Relaxed structures: WAlO4

In WAlO4, one W atom in 4 was replaced by Br or Lu. All runs used one cell of 24 atoms, in which the atoms and the lattice relaxed.

WAlO4 (Cmmm), relaxed in HISS:
{"group": "Cmmm", "cell": {"a": 6.293, "b": 6.596, "c": 2.812}, "sites": [["Al", "2a", 0, 0, 0], ["O", "4h", 0.1998, 0, 0.5], ["O", "4i", 0, 0.2867, 0], ["W", "2c", 0, 0.5, 0.5]]}

Br substituting for W in WAlO4 (Cmmm), 1 in 4, relaxed in r2SCAN:
{"group": "Immm", "cell": {"a": 6.315, "b": 6.675, "c": 12.045}, "sites": [["Al", "4i", 0, 0, 0.1314], ["Al", "4i", 0, 0, 0.3779], ["Br", "2d", 0, 0.5, 0], ["O", "4e", 0.1918, 0, 0], ["O", "4f", 0.185, 0, 0.5], ["O", "8l", 0, 0.2703, 0.1635], ["O", "8l", 0, 0.3094, 0.3812], ["O", "8m", 0.1976, 0, 0.2572], ["W", "2b", 0, 0.5, 0.5], ["W", "4j", 0, 0.5, 0.2426]]}

Br substituting for W in WAlO4 (Cmmm), 1 in 4, relaxed in PBEsol:
{"group": "Immm", "cell": {"a": 6.32, "b": 6.687, "c": 12.016}, "sites": [["Al", "4i", 0, 0, 0.1308], ["Al", "4i", 0, 0, 0.3775], ["Br", "2d", 0, 0.5, 0], ["O", "4e", 0.1918, 0, 0], ["O", "4f", 0.1855, 0, 0.5], ["O", "8l", 0, 0.2706, 0.1633], ["O", "8l", 0, 0.3091, 0.3811], ["O", "8m", 0.1975, 0, 0.2564], ["W", "2b", 0, 0.5, 0.5], ["W", "4j", 0, 0.5, 0.2432]]}

Br substituting for W in WAlO4 (Cmmm), 1 in 4, relaxed in HSE06:
{"group": "Immm", "cell": {"a": 6.291, "b": 6.674, "c": 12.026}, "sites": [["Al", "4i", 0, 0, 0.1322], ["Al", "4i", 0, 0, 0.3782], ["Br", "2d", 0, 0.5, 0], ["O", "4e", 0.1922, 0, 0], ["O", "4f", 0.1875, 0, 0.5], ["O", "8l", 0, 0.2719, 0.1634], ["O", "8l", 0, 0.3107, 0.3814], ["O", "8m", 0.1978, 0, 0.2571], ["W", "2b", 0, 0.5, 0.5], ["W", "4j", 0, 0.5, 0.2425]]}

Lu substituting for W in WAlO4 (Cmmm), 1 in 4, relaxed in r2SCAN:
{"group": "Immm", "cell": {"a": 6.416, "b": 6.538, "c": 11.867}, "sites": [["Al", "4i", 0, 0, 0.1304], ["Al", "4i", 0, 0, 0.3829], ["Lu", "2d", 0, 0.5, 0], ["O", "4e", 0.1966, 0, 0], ["O", "4f", 0.1814, 0, 0.5], ["O", "8l", 0, 0.2908, 0.1433], ["O", "8l", 0, 0.2986, 0.3763], ["O", "8m", 0.1989, 0, 0.2497], ["W", "2b", 0, 0.5, 0.5], ["W", "4j", 0, 0.5, 0.2507]]}

Lu substituting for W in WAlO4 (Cmmm), 1 in 4, relaxed in PBEsol:
{"group": "Immm", "cell": {"a": 6.422, "b": 6.563, "c": 11.818}, "sites": [["Al", "4i", 0, 0, 0.1299], ["Al", "4i", 0, 0, 0.3823], ["Lu", "2d", 0, 0.5, 0], ["O", "4e", 0.1967, 0, 0], ["O", "4f", 0.1819, 0, 0.5], ["O", "8l", 0, 0.291, 0.1432], ["O", "8l", 0, 0.2983, 0.3769], ["O", "8m", 0.1988, 0, 0.2494], ["W", "2b", 0, 0.5, 0.5], ["W", "4j", 0, 0.5, 0.2512]]}

Lu substituting for W in WAlO4 (Cmmm), 1 in 4, relaxed in HSE06:
{"group": "Immm", "cell": {"a": 6.405, "b": 6.534, "c": 11.877}, "sites": [["Al", "4i", 0, 0, 0.131], ["Al", "4i", 0, 0, 0.3831], ["Lu", "2d", 0, 0.5, 0], ["O", "4e", 0.197, 0, 0], ["O", "4f", 0.1809, 0, 0.5], ["O", "8l", 0, 0.2922, 0.1446], ["O", "8l", 0, 0.2999, 0.3759], ["O", "8m", 0.1995, 0, 0.2493], ["W", "2b", 0, 0.5, 0.5], ["W", "4j", 0, 0.5, 0.2511]]}

Lu substituting for W in WAlO4 (Cmmm), 1 in 4, relaxed in HISS:
{"group": "Immm", "cell": {"a": 6.376, "b": 6.477, "c": 11.897}, "sites": [["Al", "4i", 0, 0, 0.1311], ["Al", "4i", 0, 0, 0.3832], ["Lu", "2d", 0, 0.5, 0], ["O", "4e", 0.1974, 0, 0], ["O", "4f", 0.1804, 0, 0.5], ["O", "8l", 0, 0.2922, 0.1446], ["O", "8l", 0, 0.3008, 0.3747], ["O", "8m", 0.1999, 0, 0.2495], ["W", "2b", 0, 0.5, 0.5], ["W", "4j", 0, 0.5, 0.2505]]}
